Computed properties of Sb2GaP2As (I4mm)

This crystal was modelled from In2GaP2As (I4mm; itself made from InP by substitution) by replacing In by Sb.

Structure relaxed by r2SCAN in the program VASP. Relaxed separately: PBEsol (VASP), the machine-learned potential MACE-MPA-0 and OFR2 (VASP).

Computing times, on virtual CPUs of a shared Intel Xeon server
Method | k-points | One run
r2SCAN (VASP) | 9×9×9 | 2.7 min on 1 CPU
PBEsol (VASP) | 9×9×9 | 60 s on 1 CPU
OFR2 (VASP) | 9×9×9 | 80 s on 1 CPU
revTPSS (VASP) | 9×9×9 | 4.7 min on 1 CPU
HSE06 (VASP) | 8×8×8 | 11 min on 16 CPUs
MACE-MPA-0 | n/a | under 1 s on 1 CPU
One run is the wall time to compute the 6-atom cell from scratch, at fixed geometry with those k-points, plus any analysis of its bands, orbitals and charges, which differs between methods. HSE06 (VASP) takes its exact exchange from every second k-point along each axis.

A machine-learned potential finds that this structure, once disturbed, distorts and gains at least 105 meV per atom. The formation energy's elemental references include orthorhombic P. OFR2 is an orbital-free form of r2SCAN, made for metals, which takes the density's Laplacian in place of the kinetic energy density. The density of states is a broadened average over interpolated bands, and can be 20% or more from the value at the Fermi level itself.

The crystal is tetragonal (I4mm). Its primitive cell in JSON:
{"lattice_angstrom": [[0.0, -3.8669, 0.0], [-3.8669, 0.0, 0.0], [1.9334, -1.9334, -8.8766]], "species": ["P", "P", "Ga", "As", "Sb", "Sb"], "fractional": [[0.8409, 0.1591, 0.3183], [0.1782, 0.8218, 0.6435], [0.6616, 0.3384, 0.6767], [0.5137, 0.4863, 0.9725], [0.985, 0.015, 0.03], [0.3205, 0.6795, 0.3589]]}

Property | r2SCAN | PBEsol | MACE-MPA-0 | OFR2
Formation energy (eV/atom) | 0.095 | 0.059 | 0.068 | 0.068
Volume per atom (Å³) | 22.12 | 21.43 | 22.36 | 21.67
Density of states at E_F (states/eV per atom) | 0.24 | 0.27 | n/a | 0.26

It has no band gap in r2SCAN. It has none in HSE06 either.

At 0 K, MACE-MPA-0 finds it unstable, with imaginary vibration at the zone centre (down to 37i cm⁻¹). In r2SCAN it is unstable against its elements.